Magnetic moments of CsKMnF5 (C2/m)

The starting structure is that of K2FeF5 (C2/m), with Fe replaced by Mn, and the K on one of its sites replaced by Cs.

Method
VASP relaxed the atoms and the lattice in PBE+U, with PBE PAW potentials (F, K_sv, Mn_pv, Cs_sv), a 520 eV cutoff, Gaussian smearing of 0.05 eV, U = 3.9 eV on Mn d and 4×4×3 k-points along the computed cell's own vectors. r2SCAN was run once at that geometry, with no U, from the same starting spins. The spins are collinear and spin–orbit coupling is left out, so no moment has an orbital part. An atom's moment is the part within a sphere round it, so the atoms' moments needn't add up to the cell's. In a test, such moments on V to Ni lay typically 0.2 to 0.4 μB from measured ordered moments. In a test, a search of spin orders like the one below ended with antiparallel spins for three in four known antiferromagnets, and with parallel ones for seven in eight ferromagnets.

Computing times, on virtual CPUs of a shared server
Method | k-points | Work | Runs | Total CPU time
PBE+U (VASP) | 4×4×3 | 1 cell of 16 atoms, relaxed | 3 | 72 min
r2SCAN (VASP) | 4×4×3 | 1 cell of 16 atoms, fixed geometry | 1 | 68 min
A total includes any relaxation, mostly from another method's geometry, and further runs for band edges, spin states, other properties or references, whose cells and meshes can differ.

A machine-learned potential finds that the relaxed structure, once disturbed, distorts and gains about 8 meV per atom or more. The PBE+U formation energy is against the pure elements, each relaxed by the same method but with no U on Mn. It includes the fitted corrections of Wang et al. (2021) that the Materials Project uses: −0.462 eV for each F and −1.668 eV for each Mn. In a test on known compounds, such values lay typically 0.05 eV per atom from measured enthalpies, and over 0.18 in one case of ten. It doesn't show whether the crystal is stable against other compounds.

Structure
The crystal is monoclinic (C2/m). Its 16-atom cell in extended XYZ format, in Å:
16
Lattice="7.0864 -3.025 -0.1222 7.0864 3.025 -0.1222 -3.8696 0 6.9077" pbc="T T T"
F 1.608 -1.513 3.393
F 1.608 1.513 3.393
F 10.59 0 4.499
F -0.287 0 2.164
F 6.861 0 4.678
F 3.443 0 1.985
F 1.702 -1.567 6.19
F 1.702 1.567 6.19
F 8.601 1.567 0.474
F 8.601 -1.567 0.474
K 6.681 0 1.524
K 3.622 0 5.14
Mn 8.745 0 4.712
Mn 1.558 0 1.951
Cs 10.969 0 1.31
Cs -0.665 0 5.354

Spin moments in μB, in the same order of atoms:
PBE+U: 0.03 0.03 −0.02 −0.02 −0.01 −0.01 0.03 0.03 0.03 0.03 0.00 0.00 3.84 3.84 0.00 0.00
r2SCAN: 0.03 0.03 0.00 0.00 0.00 0.00 0.05 0.05 0.05 0.05 0.00 0.00 3.76 3.76 0.00 0.00

Results
Property | Method and value
Net spin moment of the 16-atom cell | PBE+U gives 8.00 μB, r2SCAN gives 8.00 μB
Formation energy | PBE+U gives −2.959 eV/atom
Volume | PBE+U gives 18.33 Å³ per atom

In PBE+U the state given has parallel spins, and a gap at the computed k-points. Its spins started with sizes of 5 μB on Mn. The crystal was first relaxed from a start with parallel spins, and one other pattern of signs was then tried at that geometry. The first state is the one given. The other had antiparallel spins that cancel, and lay 9 meV per atom of Mn above it. So small a difference leaves the true order open. The relaxation kept the symmetry of the atoms and their starting spins. Any distortions of under 0.02 Å were then averaged out.